Relaxed structures: Al2AsSb

In Al2AsSb, every As atom was replaced by N or P. Each began in the structure of Al2AsSb, and the atoms and the lattice relaxed within its symmetry.

Al2PSb (P3m1), held on the lattice of Al2AsSb, relaxed in PBE (Quantum ESPRESSO):
{"group": "P3m1", "cell": {"a": 4.216, "c": 6.949}, "sites": [["Al", "1a", 0, 0, 0.5239], ["Al", "1c", "2/3", "1/3", 0.9774], ["P", "1a", 0, 0, 0.8745], ["Sb", "1c", "2/3", "1/3", 0.3722]]}
